Relaxed structures: AuSn4

In AuSn4, a fraction x of the Au atoms was replaced by Ag. Every composition used one cell of 10 atoms with 2 of these sites, and the atoms and the lattice relaxed.

AuSn4 (Ccce), relaxed in mBEEF (VASP):
{"group": "Ccce", "origin": 2, "cell": {"a": 6.415, "b": 12.063, "c": 6.456}, "sites": [["Au", "4b", 0, 0.25, 0.75], ["Sn", "16i", 0.1691, 0.1183, 0.0796]]}

AgAuSn8 (C222), relaxed in mBEEF (VASP):
{"group": "C222", "cell": {"a": 6.432, "b": 12.109, "c": 6.435}, "sites": [["Ag", "2a", 0, 0, 0], ["Au", "2c", 0, 0.5, 0.5], ["Sn", "8l", 0.1682, 0.3676, 0.175], ["Sn", "8l", 0.1705, 0.1323, 0.6716]]}

AgAuSn8 (C222), relaxed in r2SCAN+SOC (our DFT code):
{"group": "C222", "cell": {"a": 6.48, "b": 12.119, "c": 6.51}, "sites": [["Ag", "2a", 0, 0, 0], ["Au", "2c", 0, 0.5, 0.5], ["Sn", "8l", 0.1674, 0.3676, 0.1698], ["Sn", "8l", 0.1701, 0.1326, 0.6675]]}

AgAuSn8 (C222), relaxed in HSE12s (our DFT code):
{"group": "C222", "cell": {"a": 6.587, "b": 11.692, "c": 6.627}, "sites": [["Ag", "2a", 0, 0, 0], ["Au", "2c", 0, 0.5, 0.5], ["Sn", "8l", 0.1592, 0.3697, 0.1672], ["Sn", "8l", 0.1621, 0.1303, 0.6647]]}

AgAuSn8 (C222), relaxed in HSE06 (our DFT code):
{"group": "C222", "cell": {"a": 6.589, "b": 11.7, "c": 6.614}, "sites": [["Ag", "2a", 0, 0, 0], ["Au", "2c", 0, 0.5, 0.5], ["Sn", "8l", 0.1598, 0.3699, 0.167], ["Sn", "8l", 0.1624, 0.1302, 0.6649]]}

AgAuSn8 (C222), relaxed in LDA (SIESTA):
{"group": "C222", "cell": {"a": 6.474, "b": 11.643, "c": 6.526}, "sites": [["Ag", "2a", 0, 0, 0], ["Au", "2c", 0, 0.5, 0.5], ["Sn", "8l", 0.162, 0.3695, 0.1672], ["Sn", "8l", 0.1624, 0.1307, 0.6672]]}

AgSn4 (Ccce), unstable to distortion according to a learned potential, relaxed in mBEEF (VASP):
{"group": "Ccce", "origin": 2, "cell": {"a": 6.399, "b": 12.292, "c": 6.412}, "sites": [["Ag", "4b", 0, 0.25, 0.75], ["Sn", "16i", 0.1727, 0.1154, 0.0742]]}

AgSn4 (Ccce), unstable to distortion according to a learned potential, relaxed in r2SCAN+SOC (our DFT code):
{"group": "Ccce", "origin": 2, "cell": {"a": 6.464, "b": 12.255, "c": 6.491}, "sites": [["Ag", "4b", 0, 0.25, 0.75], ["Sn", "16i", 0.1712, 0.1158, 0.0778]]}

AgSn4 (Ccce), unstable to distortion according to a learned potential, relaxed in LDA (SIESTA):
{"group": "Ccce", "origin": 2, "cell": {"a": 6.447, "b": 11.744, "c": 6.5}, "sites": [["Ag", "4b", 0, 0.25, 0.75], ["Sn", "16i", 0.1638, 0.1185, 0.0807]]}
